Zr3Rh2PdIn3 (P-62m)

Zr3Rh2PdIn3 was derived from Zr3Rh2PdAl3 (P-62m) by replacing Al by In.

Structure relaxed by r2SCAN in our DFT code. Relaxed separately: PBEsol (our DFT code) and the machine-learned potential SevenNet-l3i5.

Computing times, on virtual CPUs of a shared AMD EPYC server
Method | k-points | One run
r2SCAN (our DFT code) | 6×6×10 | 89 s on 1 CPU
PBEsol (our DFT code) | 6×6×10 | 54 s on 1 CPU
MS-PBEl (VASP) | 6×6×10 | not given
SevenNet-l3i5 | n/a | under 1 s on 1 CPU
One run is the wall time to compute the 9-atom cell from scratch, at fixed geometry with those k-points, plus any analysis of its bands, orbitals and charges, which differs between methods.

r2SCAN: This metal's shear constants change too much with the k-mesh or smearing to give. The density of states is a broadened average over interpolated bands, and can be 20% or more from the value at the Fermi level itself.

data_Zr3Rh2PdIn3
_symmetry_space_group_name_H-M 'P-62m'
_symmetry_Int_Tables_number 189
_cell_length_a 7.58
_cell_length_b 7.58
_cell_length_c 3.443
_cell_angle_alpha 90
_cell_angle_beta 90
_cell_angle_gamma 120
loop_
_atom_site_label
_atom_site_fract_x
_atom_site_fract_y
_atom_site_fract_z
In1 0 0.7295 0.5
Zr1 0 0.4036 0
Rh1 0.3333 0.6667 0.5
Pd1 0 0 0

At 0 K, PBEsol finds no imaginary vibration at the zone centre, though SevenNet-l3i5 finds it unstable against strain.

Formation energy (eV/atom): r2SCAN gives −0.744, PBEsol gives −0.682, SevenNet-l3i5 gives −0.648
Volume per atom (Å³): r2SCAN gives 19.03, PBEsol gives 18.58, SevenNet-l3i5 gives 19.38
Bulk modulus (GPa): r2SCAN gives 142, PBEsol gives 146
Density of states within 0.4 eV of E_F (states/eV per atom): r2SCAN gives 0.48, PBEsol gives 0.52

It has no band gap in r2SCAN.